Relaxed structures: BaSrIrO4

In BaSrIrO4, a fraction x of the Ir atoms was replaced by Rh. Every composition used one cell of 14 atoms with 2 of these sites, and the atoms and the lattice relaxed.

BaSrIrO4 (I4mm), relaxed in r2SCAN+rVV10 (VASP):
{"group": "I4mm", "cell": {"a": 3.962, "c": 12.972}, "sites": [["Ba", "2a", 0, 0, 0.6491], ["Ir", "2a", 0, 0, 0.0021], ["O", "2a", 0, 0, 0.1631], ["O", "2a", 0, 0, 0.8437], ["O", "4b", 0, 0.5, 0.492], ["Sr", "2a", 0, 0, 0.358]]}

Ba2Sr2IrRhO8 (Amm2), spin-polarized, unstable to distortion according to a learned potential, relaxed in PBEsol (VASP):
{"group": "Amm2", "cell": {"a": 5.561, "b": 5.561, "c": 12.885}, "sites": [["Ba", "2a", 0, 0, 0.3502], ["Ba", "2b", 0.5, 0, 0.851], ["Ir", "2b", 0.5, 0, 0.4972], ["O", "2a", 0, 0, 0.1562], ["O", "2a", 0, 0, 0.8364], ["O", "2b", 0.5, 0, 0.3377], ["O", "2b", 0.5, 0, 0.6558], ["O", "8f", 0.251, 0.2495, 0.5087], ["Rh", "2a", 0, 0, 0.997], ["Sr", "2a", 0, 0, 0.6422], ["Sr", "2b", 0.5, 0, 0.1415]]}

Ba2Sr2IrRhO8 (Amm2), spin-polarized, unstable to distortion according to a learned potential, relaxed in r2SCAN+rVV10 (VASP) (doubtful):
{"group": "Amm2", "cell": {"a": 5.589, "b": 5.589, "c": 12.981}, "sites": [["Ba", "2a", 0, 0, 0.6497], ["Ba", "2b", 0.5, 0, 0.1488], ["Ir", "2b", 0.5, 0, 0.5016], ["O", "2a", 0, 0, 0.1639], ["O", "2a", 0, 0, 0.8439], ["O", "2b", 0.5, 0, 0.3441], ["O", "2b", 0.5, 0, 0.6615], ["O", "8f", 0.2523, 0.2484, 0.4922], ["Rh", "2a", 0, 0, 0.0024], ["Sr", "2a", 0, 0, 0.3574], ["Sr", "2b", 0.5, 0, 0.8581]]}

BaSrRhO4 (I4mm), spin-polarized, relaxed in PBEsol (VASP):
{"group": "I4mm", "cell": {"a": 3.919, "c": 12.851}, "sites": [["Ba", "2a", 0, 0, 0.6484], ["O", "2a", 0, 0, 0.1615], ["O", "2a", 0, 0, 0.8439], ["O", "4b", 0, 0.5, 0.4925], ["Rh", "2a", 0, 0, 0.0022], ["Sr", "2a", 0, 0, 0.3589]]}

BaSrRhO4 (I4mm), spin-polarized, relaxed in r2SCAN+rVV10 (VASP) (doubtful):
{"group": "I4mm", "cell": {"a": 3.935, "c": 12.967}, "sites": [["Ba", "2a", 0, 0, 0.6486], ["O", "2a", 0, 0, 0.1617], ["O", "2a", 0, 0, 0.844], ["O", "4b", 0, 0.5, 0.4929], ["Rh", "2a", 0, 0, 0.0015], ["Sr", "2a", 0, 0, 0.3582]]}
